Relaxed structures: Mn3Fe3Si2

The amount of Ga in Mn3Fe3Si2 was varied, by putting it in place of one Si atom (site 1 of 2) in cells of 24 and 16 atoms. In each cell the atoms and the lattice relaxed.

Mn3Fe3Si2 (P-6m2), spin-polarized, relaxed in PBEsol (Quantum ESPRESSO):
{"group": "P-6m2", "cell": {"a": 4.958, "c": 4.038}, "sites": [["Fe", "3j", 0.1662, 0.3323, 0], ["Mn", "3k", 0.3272, 0.1636, 0.5], ["Si", "1d", "1/3", "2/3", 0.5], ["Si", "1e", "2/3", "1/3", 0]]}

Ga substituting for Si (site 1 of 2) in Mn3Fe3Si2 (P-6m2), 16.7% Ga, spin-polarized, relaxed in PBEsol (Quantum ESPRESSO):
{"group": "R32", "cell": {"a": 8.635, "c": 12.145}, "sites": [["Fe", "9d", 0, 0.4998, 0], ["Fe", "18f", 0.0019, 0.4985, 0.3327], ["Ga", "3a", 0, 0, 0], ["Mn", "9e", 0, 0.1694, 0.5], ["Mn", "18f", 0.0004, 0.1717, 0.1687], ["Si", "6c", 0, 0, 0.3339], ["Si", "9e", 0, 0.6656, 0.5]]}

Ga substituting for Si (site 1 of 2) in Mn3Fe3Si2 (P-6m2), 25% Ga, spin-polarized, relaxed in PBEsol (Quantum ESPRESSO):
{"group": "P-6m2", "cell": {"a": 4.996, "c": 8.104}, "sites": [["Fe", "3j", 0.1628, 0.3256, 0], ["Fe", "3k", 0.1667, 0.3335, 0.5], ["Ga", "1e", "2/3", "1/3", 0], ["Mn", "6n", 0.3237, 0.1618, 0.2537], ["Si", "1f", "2/3", "1/3", 0.5], ["Si", "2h", "1/3", "2/3", 0.2479]]}
